Relaxed structures: Ir2ZnAl

In Ir2ZnAl, every Ir atom was replaced by Cu, Y or Rh. Each began in the structure of Ir2ZnAl, and the atoms and the lattice relaxed within its symmetry.

Ir2ZnAl (Fm-3m), relaxed in LDA (VASP):
{"group": "Fm-3m", "cell": {"a": 5.952}, "sites": [["Al", "4b", 0, 0, 0.5], ["Ir", "8c", 0.25, 0.25, 0.25], ["Zn", "4a", 0, 0, 0]]}

Ir2ZnAl (Fm-3m), relaxed in OFR2 (VASP):
{"group": "Fm-3m", "cell": {"a": 5.982}, "sites": [["Al", "4b", 0, 0, 0.5], ["Ir", "8c", 0.25, 0.25, 0.25], ["Zn", "4a", 0, 0, 0]]}

Ir2ZnAl (Fm-3m), relaxed in rSCAN (GPAW):
{"group": "Fm-3m", "cell": {"a": 5.993}, "sites": [["Al", "4b", 0, 0, 0.5], ["Ir", "8c", 0.25, 0.25, 0.25], ["Zn", "4a", 0, 0, 0]]}

Ir2ZnAl (Fm-3m), relaxed in HSE06 (our DFT code):
{"group": "Fm-3m", "cell": {"a": 5.986}, "sites": [["Al", "4b", 0, 0, 0.5], ["Ir", "8c", 0.25, 0.25, 0.25], ["Zn", "4a", 0, 0, 0]]}

Ir2ZnAl (Fm-3m), relaxed in HSEsol (our DFT code):
{"group": "Fm-3m", "cell": {"a": 5.945}, "sites": [["Al", "4b", 0, 0, 0.5], ["Ir", "8c", 0.25, 0.25, 0.25], ["Zn", "4a", 0, 0, 0]]}

Ir2ZnAl (Fm-3m), relaxed in vdW-DF-cx (SIESTA):
{"group": "Fm-3m", "cell": {"a": 6.004}, "sites": [["Al", "4b", 0, 0, 0.5], ["Ir", "8c", 0.25, 0.25, 0.25], ["Zn", "4a", 0, 0, 0]]}

Cu2ZnAl (Fm-3m), relaxed in r2SCAN (our DFT code):
{"group": "Fm-3m", "cell": {"a": 5.869}, "sites": [["Al", "4b", 0, 0, 0.5], ["Cu", "8c", 0.25, 0.25, 0.25], ["Zn", "4a", 0, 0, 0]]}

Cu2ZnAl (Fm-3m), relaxed in PBEsol (our DFT code):
{"group": "Fm-3m", "cell": {"a": 5.855}, "sites": [["Al", "4b", 0, 0, 0.5], ["Cu", "8c", 0.25, 0.25, 0.25], ["Zn", "4a", 0, 0, 0]]}

Cu2ZnAl (Fm-3m), relaxed in LDA (VASP):
{"group": "Fm-3m", "cell": {"a": 5.798}, "sites": [["Al", "4b", 0, 0, 0.5], ["Cu", "8c", 0.25, 0.25, 0.25], ["Zn", "4a", 0, 0, 0]]}

Cu2ZnAl (Fm-3m), relaxed in OFR2 (VASP):
{"group": "Fm-3m", "cell": {"a": 5.852}, "sites": [["Al", "4b", 0, 0, 0.5], ["Cu", "8c", 0.25, 0.25, 0.25], ["Zn", "4a", 0, 0, 0]]}

Cu2ZnAl (Fm-3m), relaxed in rSCAN (GPAW):
{"group": "Fm-3m", "cell": {"a": 5.876}, "sites": [["Al", "4b", 0, 0, 0.5], ["Cu", "8c", 0.25, 0.25, 0.25], ["Zn", "4a", 0, 0, 0]]}

Cu2ZnAl (Fm-3m), relaxed in HSE06 (our DFT code):
{"group": "Fm-3m", "cell": {"a": 5.935}, "sites": [["Al", "4b", 0, 0, 0.5], ["Cu", "8c", 0.25, 0.25, 0.25], ["Zn", "4a", 0, 0, 0]]}

Cu2ZnAl (Fm-3m), relaxed in HSEsol (our DFT code):
{"group": "Fm-3m", "cell": {"a": 5.868}, "sites": [["Al", "4b", 0, 0, 0.5], ["Cu", "8c", 0.25, 0.25, 0.25], ["Zn", "4a", 0, 0, 0]]}

Cu2ZnAl (Fm-3m), relaxed in vdW-DF-cx (SIESTA):
{"group": "Fm-3m", "cell": {"a": 5.863}, "sites": [["Al", "4b", 0, 0, 0.5], ["Cu", "8c", 0.25, 0.25, 0.25], ["Zn", "4a", 0, 0, 0]]}

Y2ZnAl (Fm-3m), relaxed in LDA (VASP):
{"group": "Fm-3m", "cell": {"a": 7.028}, "sites": [["Al", "4b", 0, 0, 0.5], ["Y", "8c", 0.25, 0.25, 0.25], ["Zn", "4a", 0, 0, 0]]}

Y2ZnAl (Fm-3m), relaxed in OFR2 (VASP):
{"group": "Fm-3m", "cell": {"a": 7.118}, "sites": [["Al", "4b", 0, 0, 0.5], ["Y", "8c", 0.25, 0.25, 0.25], ["Zn", "4a", 0, 0, 0]]}

Y2ZnAl (Fm-3m), relaxed in rSCAN (GPAW):
{"group": "Fm-3m", "cell": {"a": 7.173}, "sites": [["Al", "4b", 0, 0, 0.5], ["Y", "8c", 0.25, 0.25, 0.25], ["Zn", "4a", 0, 0, 0]]}

Y2ZnAl (Fm-3m), relaxed in HSEsol (our DFT code):
{"group": "Fm-3m", "cell": {"a": 7.126}, "sites": [["Al", "4b", 0, 0, 0.5], ["Y", "8c", 0.25, 0.25, 0.25], ["Zn", "4a", 0, 0, 0]]}

Y2ZnAl (Fm-3m), relaxed in vdW-DF-cx (SIESTA):
{"group": "Fm-3m", "cell": {"a": 7.106}, "sites": [["Al", "4b", 0, 0, 0.5], ["Y", "8c", 0.25, 0.25, 0.25], ["Zn", "4a", 0, 0, 0]]}

Rh2ZnAl (Fm-3m), relaxed in r2SCAN (our DFT code):
{"group": "Fm-3m", "cell": {"a": 5.957}, "sites": [["Al", "4b", 0, 0, 0.5], ["Rh", "8c", 0.25, 0.25, 0.25], ["Zn", "4a", 0, 0, 0]]}

Rh2ZnAl (Fm-3m), relaxed in PBEsol (our DFT code):
{"group": "Fm-3m", "cell": {"a": 5.939}, "sites": [["Al", "4b", 0, 0, 0.5], ["Rh", "8c", 0.25, 0.25, 0.25], ["Zn", "4a", 0, 0, 0]]}

Rh2ZnAl (Fm-3m), relaxed in LDA (VASP):
{"group": "Fm-3m", "cell": {"a": 5.902}, "sites": [["Al", "4b", 0, 0, 0.5], ["Rh", "8c", 0.25, 0.25, 0.25], ["Zn", "4a", 0, 0, 0]]}

Rh2ZnAl (Fm-3m), relaxed in OFR2 (VASP):
{"group": "Fm-3m", "cell": {"a": 5.944}, "sites": [["Al", "4b", 0, 0, 0.5], ["Rh", "8c", 0.25, 0.25, 0.25], ["Zn", "4a", 0, 0, 0]]}

Rh2ZnAl (Fm-3m), relaxed in rSCAN (GPAW):
{"group": "Fm-3m", "cell": {"a": 5.972}, "sites": [["Al", "4b", 0, 0, 0.5], ["Rh", "8c", 0.25, 0.25, 0.25], ["Zn", "4a", 0, 0, 0]]}

Rh2ZnAl (Fm-3m), relaxed in HSE06 (our DFT code):
{"group": "Fm-3m", "cell": {"a": 5.952}, "sites": [["Al", "4b", 0, 0, 0.5], ["Rh", "8c", 0.25, 0.25, 0.25], ["Zn", "4a", 0, 0, 0]]}

Rh2ZnAl (Fm-3m), relaxed in HSEsol (our DFT code):
{"group": "Fm-3m", "cell": {"a": 5.905}, "sites": [["Al", "4b", 0, 0, 0.5], ["Rh", "8c", 0.25, 0.25, 0.25], ["Zn", "4a", 0, 0, 0]]}

Rh2ZnAl (Fm-3m), relaxed in vdW-DF-cx (SIESTA):
{"group": "Fm-3m", "cell": {"a": 5.97}, "sites": [["Al", "4b", 0, 0, 0.5], ["Rh", "8c", 0.25, 0.25, 0.25], ["Zn", "4a", 0, 0, 0]]}

Cu2ZnAl (Fm-3m), held on the lattice of Ir2ZnAl, relaxed in r2SCAN (our DFT code):
{"group": "Fm-3m", "cell": {"a": 5.991}, "sites": [["Al", "4b", 0, 0, 0.5], ["Cu", "8c", 0.25, 0.25, 0.25], ["Zn", "4a", 0, 0, 0]]}

Cu2ZnAl (Fm-3m), held on the lattice of Ir2ZnAl, relaxed in PBEsol (our DFT code):
{"group": "Fm-3m", "cell": {"a": 5.977}, "sites": [["Al", "4b", 0, 0, 0.5], ["Cu", "8c", 0.25, 0.25, 0.25], ["Zn", "4a", 0, 0, 0]]}

Cu2ZnAl (Fm-3m), held on the lattice of Ir2ZnAl, relaxed in LDA (VASP):
{"group": "Fm-3m", "cell": {"a": 5.952}, "sites": [["Al", "4b", 0, 0, 0.5], ["Cu", "8c", 0.25, 0.25, 0.25], ["Zn", "4a", 0, 0, 0]]}

Cu2ZnAl (Fm-3m), held on the lattice of Ir2ZnAl, relaxed in OFR2 (VASP):
{"group": "Fm-3m", "cell": {"a": 5.982}, "sites": [["Al", "4b", 0, 0, 0.5], ["Cu", "8c", 0.25, 0.25, 0.25], ["Zn", "4a", 0, 0, 0]]}

Cu2ZnAl (Fm-3m), held on the lattice of Ir2ZnAl, relaxed in rSCAN (GPAW):
{"group": "Fm-3m", "cell": {"a": 5.993}, "sites": [["Al", "4b", 0, 0, 0.5], ["Cu", "8c", 0.25, 0.25, 0.25], ["Zn", "4a", 0, 0, 0]]}

Cu2ZnAl (Fm-3m), held on the lattice of Ir2ZnAl, relaxed in HSE06 (our DFT code):
{"group": "Fm-3m", "cell": {"a": 5.986}, "sites": [["Al", "4b", 0, 0, 0.5], ["Cu", "8c", 0.25, 0.25, 0.25], ["Zn", "4a", 0, 0, 0]]}

Cu2ZnAl (Fm-3m), held on the lattice of Ir2ZnAl, relaxed in HSEsol (our DFT code):
{"group": "Fm-3m", "cell": {"a": 5.945}, "sites": [["Al", "4b", 0, 0, 0.5], ["Cu", "8c", 0.25, 0.25, 0.25], ["Zn", "4a", 0, 0, 0]]}

Cu2ZnAl (Fm-3m), held on the lattice of Ir2ZnAl, relaxed in vdW-DF-cx (SIESTA):
{"group": "Fm-3m", "cell": {"a": 6.004}, "sites": [["Al", "4b", 0, 0, 0.5], ["Cu", "8c", 0.25, 0.25, 0.25], ["Zn", "4a", 0, 0, 0]]}
